Relaxed structures: Sn2ZnO3

In Sn2ZnO3, every Zn atom was replaced by Mg, Cu or Cd. Each began in the structure of Sn2ZnO3, and the atoms and the lattice relaxed within its symmetry.

Sn2ZnO3 (P21/m), relaxed in r2SCAN+rVV10 (VASP):
{"group": "P2_1/m", "cell": {"a": 6.023, "b": 3.961, "c": 8.684, "beta": 96.54}, "sites": [["O", "2e", 0.1069, 0.25, 0.4174], ["O", "2e", 0.244, 0.75, 0.2351], ["O", "2e", 0.4305, 0.25, 0.0857], ["Sn", "2e", 0.0929, 0.25, 0.1629], ["Sn", "2e", 0.4241, 0.25, 0.8331], ["Zn", "2e", 0.1394, 0.75, 0.4447]]}

Sn2ZnO3 (P21/m), relaxed in rev-vdW-DF2 (VASP):
{"group": "P2_1/m", "cell": {"a": 6.104, "b": 4.047, "c": 8.784, "beta": 95.06}, "sites": [["O", "2e", 0.1044, 0.25, 0.4168], ["O", "2e", 0.2382, 0.75, 0.2327], ["O", "2e", 0.4325, 0.25, 0.0872], ["Sn", "2e", 0.0936, 0.25, 0.1627], ["Sn", "2e", 0.427, 0.25, 0.8349], ["Zn", "2e", 0.136, 0.75, 0.4415]]}

Sn2ZnO3 (P21/m), relaxed in vdW-DF3-opt1 (Quantum ESPRESSO):
{"group": "P2_1/m", "cell": {"a": 6.011, "b": 4.016, "c": 8.687, "beta": 96.27}, "sites": [["O", "2e", 0.109, 0.25, 0.4197], ["O", "2e", 0.2421, 0.75, 0.2354], ["O", "2e", 0.4338, 0.25, 0.0878], ["Sn", "2e", 0.0934, 0.25, 0.1633], ["Sn", "2e", 0.4216, 0.25, 0.8332], ["Zn", "2e", 0.1381, 0.75, 0.4439]]}

Sn2MgO3 (P21/m), relaxed in r2SCAN+rVV10 (VASP):
{"group": "P2_1/m", "cell": {"a": 6.026, "b": 3.922, "c": 8.876, "beta": 96.82}, "sites": [["Mg", "2e", 0.1188, 0.75, 0.43], ["O", "2e", 0.0777, 0.25, 0.4054], ["O", "2e", 0.2459, 0.75, 0.2347], ["O", "2e", 0.4289, 0.25, 0.0833], ["Sn", "2e", 0.0889, 0.25, 0.1596], ["Sn", "2e", 0.4265, 0.25, 0.8361]]}

Sn2MgO3 (P21/m), relaxed in rev-vdW-DF2 (VASP):
{"group": "P2_1/m", "cell": {"a": 6.12, "b": 3.95, "c": 9.046, "beta": 96.52}, "sites": [["Mg", "2e", 0.1142, 0.75, 0.427], ["O", "2e", 0.0687, 0.25, 0.4033], ["O", "2e", 0.2463, 0.75, 0.2361], ["O", "2e", 0.4288, 0.25, 0.0831], ["Sn", "2e", 0.0905, 0.25, 0.1591], ["Sn", "2e", 0.427, 0.25, 0.8372]]}

Sn2CuO3 (P21/m), spin-polarized, relaxed in rev-vdW-DF2 (VASP):
{"group": "P2_1/m", "cell": {"a": 6.103, "b": 3.975, "c": 8.875, "beta": 92.89}, "sites": [["Cu", "2e", 0.1122, 0.75, 0.4279], ["O", "2e", 0.0876, 0.25, 0.4108], ["O", "2e", 0.2244, 0.75, 0.2317], ["O", "2e", 0.4197, 0.25, 0.0854], ["Sn", "2e", 0.0789, 0.25, 0.1612], ["Sn", "2e", 0.435, 0.25, 0.8348]]}

Sn2CdO3 (P21/m), unstable to distortion according to a learned potential, relaxed in r2SCAN+rVV10 (VASP) (doubtful: two programs disagree under rev-vdW-DF2):
{"group": "P2_1/m", "cell": {"a": 6.101, "b": 4.102, "c": 8.323, "beta": 97.53}, "sites": [["Cd", "2e", 0.2101, 0.75, 0.5073], ["O", "2e", 0.1602, 0.25, 0.4326], ["O", "2e", 0.2566, 0.75, 0.2305], ["O", "2e", 0.4475, 0.25, 0.0912], ["Sn", "2e", 0.1146, 0.25, 0.1733], ["Sn", "2e", 0.4239, 0.25, 0.8312]]}

Sn2CdO3 (P21/m), unstable to distortion according to a learned potential, relaxed in rev-vdW-DF2 (VASP) (doubtful: two programs disagree under rev-vdW-DF2):
{"group": "P2_1/m", "cell": {"a": 6.175, "b": 4.169, "c": 8.388, "beta": 97.42}, "sites": [["Cd", "2e", 0.2064, 0.75, 0.5024], ["O", "2e", 0.16, 0.25, 0.4345], ["O", "2e", 0.2579, 0.75, 0.2307], ["O", "2e", 0.4513, 0.25, 0.0931], ["Sn", "2e", 0.1185, 0.25, 0.1725], ["Sn", "2e", 0.4217, 0.25, 0.8313]]}

Sn2CdO3 (P21/m), unstable to distortion according to a learned potential, relaxed in vdW-DF3-opt1 (Quantum ESPRESSO):
{"group": "P2_1/m", "cell": {"a": 5.961, "b": 4.138, "c": 8.352, "beta": 98.63}, "sites": [["Cd", "2e", 0.2139, 0.75, 0.5042], ["O", "2e", 0.1671, 0.25, 0.4367], ["O", "2e", 0.2581, 0.75, 0.2327], ["O", "2e", 0.4519, 0.25, 0.0931], ["Sn", "2e", 0.1128, 0.25, 0.1733], ["Sn", "2e", 0.4136, 0.25, 0.8307]]}

Sn2CdO3 (P21/m), held on the lattice of Sn2ZnO3, relaxed in r2SCAN+rVV10 (VASP):
{"group": "P2_1/m", "cell": {"a": 6.023, "b": 3.967, "c": 8.714, "beta": 96.23}, "sites": [["Cd", "2e", 0.2185, 0.75, 0.5041], ["O", "2e", 0.1513, 0.25, 0.4246], ["O", "2e", 0.252, 0.75, 0.2299], ["O", "2e", 0.4373, 0.25, 0.0849], ["Sn", "2e", 0.1031, 0.25, 0.1761], ["Sn", "2e", 0.4254, 0.25, 0.8362]]}

Sn2CdO3 (P21/m), held on the lattice of Sn2ZnO3, relaxed in rev-vdW-DF2 (VASP):
{"group": "P2_1/m", "cell": {"a": 6.105, "b": 4.047, "c": 8.784, "beta": 95.04}, "sites": [["Cd", "2e", 0.2142, 0.75, 0.4987], ["O", "2e", 0.157, 0.25, 0.4288], ["O", "2e", 0.2515, 0.75, 0.23], ["O", "2e", 0.4414, 0.25, 0.0872], ["Sn", "2e", 0.1085, 0.25, 0.1774], ["Sn", "2e", 0.4241, 0.25, 0.8373]]}
